Relaxed structures: BaSrHf2O6

Biaxial strain was applied to BaSrHf2O6 in the (100) plane. Positive strain is tensile. The atoms and the rest of the lattice relaxed, so that the only stress is the imposed one.

BaSrHf2O6 (P4/mmm), -1% biaxial strain in the (100) plane, relaxed in PBEsol (VASP):
{"group": "Pmm2", "cell": {"a": 4.144, "b": 8.167, "c": 4.084}, "sites": [["Ba", "1d", 0.5, 0.5, 0.428], ["Hf", "2g", 0, 0.2469, 0.928], ["O", "1a", 0, 0, 0.9283], ["O", "1b", 0, 0.5, 0.9281], ["O", "2g", 0, 0.2437, 0.428], ["O", "2h", 0.5, 0.2428, 0.9281], ["Sr", "1c", 0.5, 0, 0.4275]]}

BaSrHf2O6 (P4/mmm), +1% biaxial strain in the (100) plane, relaxed in PBEsol (VASP):
{"group": "Pmm2", "cell": {"a": 4.107, "b": 8.332, "c": 4.166}, "sites": [["Ba", "1d", 0.5, 0.5, 0.4277], ["Hf", "2g", 0, 0.2465, 0.9278], ["O", "1a", 0, 0, 0.929], ["O", "1b", 0, 0.5, 0.9281], ["O", "2g", 0, 0.243, 0.4282], ["O", "2h", 0.5, 0.2439, 0.9287], ["Sr", "1c", 0.5, 0, 0.426]]}

BaSrHf2O6 (P4/mmm), +2% biaxial strain in the (100) plane, relaxed in PBEsol (VASP):
{"group": "Pmm2", "cell": {"a": 4.09, "b": 8.414, "c": 4.207}, "sites": [["Ba", "1d", 0.5, 0.5, 0.4264], ["Hf", "2g", 0, 0.2463, 0.9266], ["O", "1a", 0, 0, 0.9324], ["O", "1b", 0, 0.5, 0.9284], ["O", "2g", 0, 0.2425, 0.429], ["O", "2h", 0.5, 0.2445, 0.932], ["Sr", "1c", 0.5, 0, 0.4179]]}

BaSrHf2O6 (P4/mmm), +2% biaxial strain in the (100) plane, other dimensions held, relaxed in PBEsol (VASP):
{"group": "Pmm2", "cell": {"a": 4.125, "b": 8.414, "c": 4.207}, "sites": [["Ba", "1d", 0.5, 0.5, 0.4272], ["Hf", "2g", 0, 0.2463, 0.9273], ["O", "1a", 0, 0, 0.9305], ["O", "1b", 0, 0.5, 0.9283], ["O", "2g", 0, 0.2429, 0.4285], ["O", "2h", 0.5, 0.2442, 0.9299], ["Sr", "1c", 0.5, 0, 0.4225]]}
